Relaxed structures: Hf2Pt2Se5Te3

In Hf2Pt2Se5Te3, one Se atom in 10 (site 3 of 5) was replaced by Cl, As or Sb. All runs used one cell of 24 atoms, in which the atoms and the lattice relaxed.

Hf2Pt2Se5Te3 (Pm), relaxed in r2SCAN+D3(BJ):
{"group": "Pm", "cell": {"a": 6.295, "b": 3.807, "c": 12.567, "beta": 92.05}, "sites": [["Hf", "1a", 0.0489, 0, 0.5244], ["Hf", "1a", 0.9601, 0, 0.9698], ["Pt", "1b", 0.4754, 0.5, 0.5052], ["Pt", "1b", 0.5234, 0.5, 0.9943], ["Se", "1a", 0.3333, 0, 0.3844], ["Se", "1a", 0.3511, 0, 0.8867], ["Se", "1a", 0.6488, 0, 0.6085], ["Se", "1b", 0.1783, 0.5, 0.6521], ["Se", "1b", 0.8191, 0.5, 0.8456], ["Te", "1a", 0.6653, 0, 0.1295], ["Te", "1b", 0.1772, 0.5, 0.1135], ["Te", "1b", 0.8191, 0.5, 0.3858]]}

Hf2Pt2Se5Te3 (Pm), relaxed in rVV10:
{"group": "Pm", "cell": {"a": 6.39, "b": 3.87, "c": 12.575, "beta": 92.46}, "sites": [["Hf", "1a", 0.0522, 0, 0.5246], ["Hf", "1a", 0.9563, 0, 0.9697], ["Pt", "1b", 0.4733, 0.5, 0.5046], ["Pt", "1b", 0.5258, 0.5, 0.9945], ["Se", "1a", 0.3283, 0, 0.3802], ["Se", "1a", 0.3478, 0, 0.885], ["Se", "1a", 0.6518, 0, 0.6103], ["Se", "1b", 0.1769, 0.5, 0.6555], ["Se", "1b", 0.8207, 0.5, 0.8421], ["Te", "1a", 0.6697, 0, 0.1338], ["Te", "1b", 0.1774, 0.5, 0.1159], ["Te", "1b", 0.8198, 0.5, 0.3838]]}

Cl substituting for Se (site 3 of 5) in Hf2Pt2Se5Te3 (Pm), 1 in 10, relaxed in r2SCAN+D3(BJ):
24
Lattice="-6.2705 -3.782 0.285 6.2705 -3.782 -0.285 -0.558 3.782 12.7318" pbc="T T T"
Pt 3.075 -5.673 -0.119
Pt 3.107 -1.891 -0.128
Hf 0.374 -3.784 0.317
Hf -5.897 -3.78 0.602
Se 4.197 -3.796 1.18
Se -2.073 -3.768 1.465
Se 1.302 -1.891 1.825
Se 1.218 -5.673 1.867
Se 4.723 -1.891 4.239
Cl -0.96 -1.891 4.371
Se 1.824 -3.843 4.996
Se 1.824 0.061 4.996
Hf -0.773 -3.771 6.114
Hf -0.773 -0.011 6.114
Pt 2.901 -1.891 6.206
Pt -3.426 -1.891 6.636
Te 0.728 -1.891 7.751
Se -2.492 -3.767 7.998
Se -2.492 -0.015 7.998
Te -5.784 -1.891 8.153
Te 1.623 0.004 10.938
Te -4.647 -0.004 11.223
Te -1.575 -1.891 11.281
Te -1.584 1.891 11.294

Cl substituting for Se (site 3 of 5) in Hf2Pt2Se5Te3 (Pm), 1 in 10, relaxed in rVV10:
24
Lattice="-6.3646 -3.8476 0.2831 6.3646 -3.8476 -0.2831 -0.5629 3.8476 12.7209" pbc="T T T"
Pt 3.078 -5.771 -0.104
Pt 3.117 -1.924 -0.119
Hf 0.371 -3.851 0.334
Hf -5.994 -3.845 0.617
Se 4.241 -3.864 1.215
Se -2.123 -3.831 1.498
Se 1.172 -5.771 1.936
Se 1.283 -1.924 1.876
Se 4.858 -1.924 4.174
Cl -0.965 -1.924 4.337
Se 1.876 -3.91 4.953
Se 1.876 0.063 4.953
Hf -0.776 -3.837 6.096
Hf -0.776 -0.01 6.096
Pt 2.989 -1.924 6.191
Pt -3.429 -1.924 6.61
Te 0.75 -1.924 7.751
Se -2.487 -3.829 8.028
Se -2.487 -0.019 8.028
Te -5.843 -1.924 8.151
Te 1.612 0.002 10.892
Te -4.753 -0.002 11.175
Te -1.607 -1.924 11.254
Te -1.612 1.924 11.27

As substituting for Se (site 3 of 5) in Hf2Pt2Se5Te3 (Pm), 1 in 10, relaxed in r2SCAN+D3(BJ):
24
Lattice="-6.3161 -3.7713 0.0684 6.3161 -3.7713 -0.0684 -0.1425 3.7713 12.4356" pbc="T T T"
Pt 3.014 -5.657 0.074
Pt 3.004 -1.886 0.075
Hf 0.263 -3.769 0.398
Hf -6.053 -3.774 0.467
Se 4.083 -3.779 1.423
Se -2.234 -3.764 1.491
Se 1.117 -5.657 1.953
Se 1.102 -1.886 1.96
Se 5.126 -1.886 4.23
As -1.189 -1.886 4.251
Se 2.173 -3.769 4.803
Se 2.173 -0.002 4.803
Hf -0.378 -3.75 5.868
Hf -0.378 -0.021 5.868
Pt 3.233 -1.886 6.102
Pt -3.06 -1.886 6.155
Te 1.06 -1.886 7.642
Se -2.201 -3.764 7.66
Te -5.286 -1.886 7.715
Se -2.201 -0.007 7.66
Te 2.007 -0.003 10.798
Te -4.309 0.003 10.866
Te -1.244 1.886 11.041
Te -1.247 -1.886 11.055

As substituting for Se (site 3 of 5) in Hf2Pt2Se5Te3 (Pm), 1 in 10, relaxed in rVV10:
24
Lattice="-6.416 -3.8464 0.0848 6.416 -3.8464 -0.0848 -0.1771 3.8464 12.4484" pbc="T T T"
Pt 3.055 -5.77 0.058
Pt 3.044 -1.923 0.062
Hf 0.289 -3.843 0.389
Hf -6.127 -3.849 0.473
Se 4.163 -3.858 1.43
Se -2.253 -3.835 1.515
Se 1.118 -5.77 1.981
Se 1.105 -1.923 1.988
As -1.219 -1.923 4.225
Se 5.204 -1.923 4.193
Se 2.176 -3.843 4.79
Se 2.176 -0.003 4.79
Hf -0.419 -3.826 5.88
Hf -0.419 -0.021 5.88
Pt 3.275 -1.923 6.112
Pt -3.12 -1.923 6.18
Se -2.237 -3.836 7.722
Te 1.041 -1.923 7.67
Se -2.237 -0.01 7.722
Te -5.404 -1.923 7.765
Te -4.416 0.004 10.838
Te 2 -0.004 10.753
Te -1.284 -1.923 11.044
Te -1.28 1.923 11.025

Sb substituting for Se (site 3 of 5) in Hf2Pt2Se5Te3 (Pm), 1 in 10, relaxed in r2SCAN+D3(BJ):
24
Lattice="-6.3031 -3.7893 0.0994 6.3031 -3.7893 -0.0994 -0.1977 3.7893 12.5242" pbc="T T T"
Pt 2.994 -1.895 0.035
Pt 3.007 -5.684 0.063
Hf 0.27 -3.789 0.387
Hf -6.033 -3.789 0.487
Se 4.076 -3.798 1.4
Se -2.227 -3.781 1.499
Se 1.119 -1.895 1.942
Se 1.109 -5.684 1.951
Sb -1.254 -1.895 4.075
Se 5.102 -1.895 4.264
Se 2.135 -3.769 4.846
Se 2.135 -0.02 4.846
Hf -0.374 -3.829 5.985
Hf -0.374 0.039 5.985
Pt 3.214 -1.895 6.146
Pt -3.098 -1.895 6.215
Se -2.238 -3.763 7.731
Te 1.028 -1.895 7.672
Se -2.238 -0.026 7.731
Te -5.334 -1.895 7.863
Te 1.946 -0.02 10.868
Te -4.357 0.02 10.967
Te -1.291 -1.895 11.147
Te -1.294 1.895 11.137

Sb substituting for Se (site 3 of 5) in Hf2Pt2Se5Te3 (Pm), 1 in 10, relaxed in rVV10:
24
Lattice="-6.4019 -3.8639 0.1177 6.4019 -3.8639 -0.1177 -0.2364 3.8639 12.5733" pbc="T T T"
Pt 3.046 -5.796 0.036
Pt 3.036 -1.932 0.006
Hf 0.3 -3.863 0.373
Hf -6.102 -3.864 0.491
Se 4.157 -3.877 1.393
Se -2.245 -3.851 1.511
Se 1.107 -5.796 1.976
Se 1.137 -1.932 1.96
Sb -1.289 -1.932 4.081
Se 5.181 -1.932 4.245
Se 2.13 -3.844 4.86
Se 2.13 -0.02 4.86
Hf -0.421 -3.91 6.025
Hf -0.421 0.046 6.025
Pt 3.253 -1.932 6.181
Pt -3.16 -1.932 6.27
Te 1.004 -1.932 7.722
Se -2.277 -3.837 7.824
Se -2.277 -0.027 7.824
Te -5.451 -1.932 7.945
Te 1.932 -0.022 10.848
Te -4.47 0.022 10.966
Te -1.332 1.932 11.149
Te -1.331 -1.932 11.16
